Relaxed structures: TaSe2

The amount of Y in a sheet of TaSe2 was varied, by putting it in place of one Ta atom in cells of 36, 21 and 12 atoms. In each cell the atoms and the in-plane lattice relaxed.

Y substituting for Ta in a sheet of TaSe2, 8.33% Y, relaxed in PBE (GPAW):
36
Lattice="0 12.1664 0 -10.5364 -6.0832 0 0 0 16.3652" pbc="T T F"
Se -1.928 0.915 6.441
Se 0 4.254 6.441
Se -8.609 6.998 6.441
Se -5.344 0.973 6.493
Se -8.778 1.1 6.493
Se -6.951 4.011 6.493
Se -5.193 7.056 6.493
Se -1.758 7.183 6.493
Se -3.586 10.094 6.493
Se -7.1 -2.072 6.578
Se -3.436 4.011 6.578
Se 0 10.227 6.578
Ta -5.278 -1.02 8.183
Ta -1.91 -1.022 8.183
Ta -8.85 -0.877 8.183
Ta -3.596 1.899 8.183
Ta -7.024 2.028 8.183
Y 0 2.028 8.183
Ta -8.627 5.061 8.183
Ta -5.258 5.063 8.183
Ta -1.686 5.206 8.183
Ta -6.941 7.982 8.183
Ta -3.512 8.111 8.183
Ta 0 8.123 8.183
Se -7.1 -2.072 9.787
Se -3.436 4.011 9.787
Se 0 10.227 9.787
Se -1.928 0.915 9.925
Se -5.344 0.973 9.872
Se -8.778 1.1 9.872
Se -6.951 4.011 9.872
Se 0 4.254 9.925
Se -8.609 6.998 9.925
Se -5.193 7.056 9.872
Se -1.758 7.183 9.872
Se -3.586 10.094 9.872

Y substituting for Ta in a sheet of TaSe2, 14.3% Y, relaxed in PBE (GPAW):
21
Lattice="7.0814 6.1327 0 -8.8518 3.0663 0 0 0 16.3652" pbc="T T F"
Se -1.94 0.935 6.446
Se -6.922 3.985 6.446
Se 0.01 4.279 6.446
Se 1.77 7.155 6.462
Se 3.465 3.976 6.557
Se -3.406 4.079 6.557
Se -1.829 7.277 6.557
Ta -3.636 1.981 8.183
Y 0 2.044 8.183
Ta -5.273 4.933 8.183
Ta -1.635 5.232 8.183
Ta 1.764 5.225 8.183
Ta 5.138 5.167 8.183
Ta 0.102 8.126 8.183
Se 3.465 3.976 9.808
Se -3.406 4.079 9.808
Se -1.829 7.277 9.808
Se -1.94 0.935 9.919
Se -6.922 3.985 9.919
Se 0.01 4.279 9.919
Se 1.77 7.155 9.903

Y substituting for Ta in a sheet of TaSe2, 25% Y, relaxed in PBE (GPAW):
12
Lattice="7.1861 0 0 -3.593 6.2233 0 0 0 16.3652" pbc="T T F"
Se 1.903 0.976 6.453
Se 5.283 0.976 6.453
Se 0 4.272 6.453
Se 3.593 4.149 6.608
Ta 3.593 1.932 8.183
Y 0 2.074 8.183
Ta -1.673 5.257 8.183
Ta 1.673 5.257 8.183
Se 3.593 4.149 9.757
Se 1.903 0.976 9.912
Se 5.283 0.976 9.912
Se 0 4.272 9.912
